Trigonal Sc2PBi from first principles

The starting structure is a calculated one from the Alexandria database (agm005121854).

How was it computed?
Structure relaxed by r2SCAN in the program VASP. Also run on that structure: the hybrid HSE06 (VASP). Relaxed separately: PBEsol (GPAW) and the machine-learned potential PET-OMAD-S.

Computing times, on virtual CPUs of a shared AMD EPYC server
Method | k-points | One run
r2SCAN (VASP) | 11×11×11 | not given
r2SCAN (GPAW) | 11×11×11 | 7.2 min on 8 CPUs
PBEsol (GPAW) | 11×11×11 | 4.3 min on 2 CPUs
MS0 (VASP) | 11×11×11 | not given
HSE06 (VASP) | 10×10×10 | not given
PET-OMAD-S | n/a | under 1 s on 1 CPU
One run is the wall time to compute the 4-atom cell from scratch, at fixed geometry with those k-points, plus any analysis of its bands, orbitals and charges, which differs between methods. HSE06 (VASP) takes its exact exchange from every second k-point along each axis.

The formation energy's elemental references include orthorhombic P. The Fermi velocity is from interpolated bands, which at times puts it 10 to 20% too low. HSE06 tends to make a metal's bands too wide and its moments too large, so a GGA is often nearer to measurement. The density of states is a broadened average over interpolated bands, and can be 20% or more from the value at the Fermi level itself.

What does the calculation predict?
Formation energy (eV/atom): r2SCAN gives −1.159, PBEsol gives −1.100, PET-OMAD-S gives −1.110
Volume per atom (Å³): r2SCAN gives 22.64, PBEsol gives 21.70, PET-OMAD-S gives 21.77
Bulk modulus (GPa): PET-OMAD-S gives 78
Density of states at E_F (states/eV per atom): r2SCAN gives 0.74, HSE06 gives 0.57, PBEsol gives 0.74
Mean Fermi velocity (10⁵ m/s): r2SCAN gives 3.3, HSE06 gives 4.4, PBEsol gives 3.9

It has no band gap in r2SCAN, and the states at the Fermi level are mainly Sc d and Bi p. It has none in HSE06 either.

What is known of its stability?
At 0 K, PET-OMAD-S finds no imaginary vibration in a supercell of 16 atoms.

Where are the atoms?
The crystal is trigonal (R3m). Its primitive cell in fractional coordinates:
a, b, c = 3.815, 3.815, 7.514 Å; α, β, γ = 104.71°, 90°, 60°
P 0.3954 0.2092 0.8138
Sc 0.9968 0.0063 0.0095
Sc 0.7974 0.4052 0.6078
Bi 0.5647 0.8706 0.306